Orthorhombic Nb4BC from first principles

This crystal was built from Cr2C (Pnnm) by replacing Cr by Nb, then replacing 50% of the C by B in an ordered pattern.

Method
We optimised the atoms and lattice with plane-wave r2SCAN in VASP, keeping the symmetry. We then ran SG4 (VASP) on the result. For comparison we relaxed it with PBEsol (VASP) and the machine-learned potential MACE-MPA-0.

Computing times, on virtual CPUs of a shared Intel Xeon server
Method | k-points | One run
r2SCAN (VASP) | 7×7×7 | not given
r2SCAN (GPAW) | 7×7×7 | 9 min on 8 CPUs
PBEsol (VASP) | 7×7×7 | not given
SG4 (VASP) | 7×7×7 | not given
MACE-MPA-0 | n/a | under 1 s on 1 CPU
PBEsol+DMFT (w2dynamics) | 6×6×6 | not given
One run is the wall time to compute the 12-atom cell from scratch, at fixed geometry with those k-points, plus any analysis of its bands, orbitals and charges, which differs between methods. DMFT's k-points and times are for primitive cells, which can have fewer atoms, and one run covers its bands and all the iterations of its loop.

The formation energy's elemental references include diamond-cubic C. SG4 is a GGA for solids, built on the semiclassical atom's expansion to fourth order. The density of states is a broadened average over interpolated bands, and can be 20% or more from the value at the Fermi level itself.

Structure
{"space_group": "Fdd2 (No. 43)", "abc_angstrom": [10.007, 11.054, 6.268], "angles": [90, 90, 90], "sites": [["B", "8a", 0, 0, 0.0033], ["C", "8a", 0, 0, 0.4966], ["Nb", "16b", 0.3713, 0.0749, 0.2443], ["Nb", "16b", 0.1187, 0.1734, 0.5057]]}

Properties
Formation energy (eV/atom): r2SCAN gives −0.471, PBEsol gives −0.424, MACE-MPA-0 gives −0.420
Volume per atom (Å³): r2SCAN gives 14.44, PBEsol gives 14.10, MACE-MPA-0 gives 14.32
Bulk modulus (GPa): MACE-MPA-0 gives 226
Density of states within 0.4 eV of E_F (states/eV per atom): r2SCAN gives 0.59, PBEsol gives 0.63, SG4 gives 0.65

It has no band gap in r2SCAN, and the states at the Fermi level are mainly Nb d. Dynamical mean-field theory (PBEsol+DMFT in w2dynamics; U = 3 eV and J = 0.48 eV on Nb d) describes the paramagnet at 600 K. Such results depend on U and J. The paramagnet is a Fermi liquid. It has a mass enhancement of 1.1 and no large unscreened d moment.

Stability
At 0 K, MACE-MPA-0 finds no imaginary vibration at the zone centre. Its r2SCAN energy of mixing from Nb2C and Nb2B in the Pnnm structure is −7 meV/atom.